Relaxed structures: CrMoN2

Biaxial strain was applied to CrMoN2 in the (10-10) plane. Positive strain is tensile. The atoms and the rest of the lattice relaxed, so that the only stress is the imposed one.

CrMoN2 (P-3m1), -0.5% biaxial strain in the (10-10) plane, relaxed in PBE (VASP) (doubtful):
{"group": "C2/m", "cell": {"a": 4.861, "b": 2.783, "c": 5.371, "beta": 90.05}, "sites": [["Cr", "2c", 0, 0, 0.5], ["Mo", "2a", 0, 0, 0], ["N", "4i", 0.1675, 0.5, 0.7318]]}

CrMoN2 (P-3m1), +0.5% biaxial strain in the (10-10) plane, relaxed in PBE (VASP) (doubtful):
{"group": "C2/m", "cell": {"a": 4.829, "b": 2.811, "c": 5.425, "beta": 90.05}, "sites": [["Cr", "2c", 0, 0, 0.5], ["Mo", "2a", 0, 0, 0], ["N", "4i", 0.1659, 0.5, 0.2679]]}

CrMoN2 (P-3m1), +1% biaxial strain in the (10-10) plane, relaxed in PBE (VASP) (doubtful):
{"group": "C2/m", "cell": {"a": 4.814, "b": 2.825, "c": 5.452, "beta": 90.09}, "sites": [["Cr", "2c", 0, 0, 0.5], ["Mo", "2a", 0, 0, 0], ["N", "4i", 0.1652, 0.5, 0.2678]]}

CrMoN2 (P-3m1), +1% biaxial strain in the (10-10) plane, other dimensions held, relaxed in PBE (VASP) (doubtful):
{"group": "C2/m", "cell": {"a": 4.845, "b": 2.825, "c": 5.452, "beta": 90.0}, "sites": [["Cr", "2c", 0, 0, 0.5], ["Mo", "2a", 0, 0, 0], ["N", "4i", 0.1658, 0.5, 0.7323]]}
